Crystal record: In6PAs3Sb2 (P-4m2)

The starting structure is that of InAs (F-43m), with 1/3 of the As replaced by Sb and 1/6 of the As replaced by P in one ordered arrangement.

How was it computed?
r2SCAN: meta-GGA DFT (our DFT code), gave the structure
HSE06: hybrid DFT (VASP), at the r2SCAN geometry

Computing times, on virtual CPUs of a shared AMD EPYC server
Method | k-points | One run
r2SCAN (our DFT code) | 6×6×2 | 90 s on 1 CPU
r2SCAN+D3(BJ) (VASP) | 6×6×2 | not given
TM (VASP) | 6×6×2 | not given
HSE06 (VASP) | 4×4×1 | not given
MN15 (VASP) | 4×4×1 | not given
One run is the wall time to compute the 12-atom cell from scratch, at fixed geometry with those k-points, plus any analysis of its bands, orbitals and charges, which differs between methods.

Spin-orbit coupling is left out of the properties listed below, though the crystal holds Sb. The formation energy's elemental references include orthorhombic P. For the thermal conductivity, force constants were fitted to randomly displaced supercells, with k-meshes of their own, for the phonons' Boltzmann equation with three-phonon, four-phonon and isotope scattering. The crystal is perfect, ordered and at its 0 K volume, and conduction and scattering by electrons are left out. With r2SCAN or PBEsol, half of about 90 measured crystals came within a fifth and nine in ten within a factor of 2, not counting the softest and most anharmonic, for which no value is given. Where a gap was too narrow for Born charges, long-range dipole forces are left out, which in tests changed a value by up to about 10%. A random alloy can conduct several times less than an ordered one, and tens of times less if its masses differ widely. A learned potential lacks long-range dipole forces, and is typically 10 to 25% from DFT.

Where are the atoms?
The crystal is tetragonal (P-4m2). Its primitive cell in POSCAR format:
In6PAs3Sb2
1.0
4.4044 0 0
0 4.4044 0
0 0 18.663
P As In Sb
1 3 6 2
Direct
0.5 0.5 0.5
0 0 0
0.5 0.5 0.1603
0.5 0.5 0.8397
0 0.5 0.08
0.5 0 0.2407
0 0.5 0.4247
0.5 0 0.5753
0 0.5 0.7593
0.5 0 0.92
0 0 0.3327
0 0 0.6673

What does the calculation predict?
Property | Method and value
Band gap (eV) | r2SCAN gives 0.00, HSE06 gives 0.23
Formation energy (eV/atom) | r2SCAN gives −0.309
Volume per atom (Å³) | r2SCAN gives 30.17
Mean lattice thermal conductivity at 300 K (W/(m K)) | r2SCAN gives 12.2

It has no band gap in r2SCAN. TM in the program VASP disagrees on the formation energy, giving −0.096 eV/atom. MN15 typically makes a semiconductor's gap 1.1 eV too wide. The hybrid MN15 in the program VASP disagrees on the band gap, giving 0.60 eV.

What is known of its stability?
At 0 K, r2SCAN finds no imaginary vibration at the zone centre.